Relaxed structures: CaPbZr2O6

In CaPbZr2O6, every Zr atom was replaced by Ti, Sn or Hf. Each began in the structure of CaPbZr2O6, and the atoms and the lattice relaxed within its symmetry.

CaPbZr2O6 (Pmm2), unstable to distortion according to a learned potential, relaxed in PBEsol (VASP):
{"group": "Pmm2", "cell": {"a": 4.06, "b": 8.157, "c": 4.289}, "sites": [["Ca", "1a", 0, 0, 0.8394], ["O", "1c", 0.5, 0, 0.5177], ["O", "1d", 0.5, 0.5, 0.5264], ["O", "2g", 0, 0.2476, 0.5258], ["O", "2h", 0.5, 0.2315, 0.9769], ["Pb", "1b", 0, 0.5, 0.8618], ["Zr", "2h", 0.5, 0.2463, 0.4345]]}

CaPbSn2O6 (Pmm2), held on the lattice of CaPbZr2O6, relaxed in PBEsol (VASP):
{"group": "Pmm2", "cell": {"a": 4.06, "b": 8.157, "c": 4.289}, "sites": [["Ca", "1a", 0, 0, 0.8483], ["O", "1c", 0.5, 0, 0.5151], ["O", "1d", 0.5, 0.5, 0.523], ["O", "2g", 0, 0.2497, 0.5229], ["O", "2h", 0.5, 0.2313, 0.9695], ["Pb", "1b", 0, 0.5, 0.8675], ["Sn", "2h", 0.5, 0.2471, 0.4405]]}
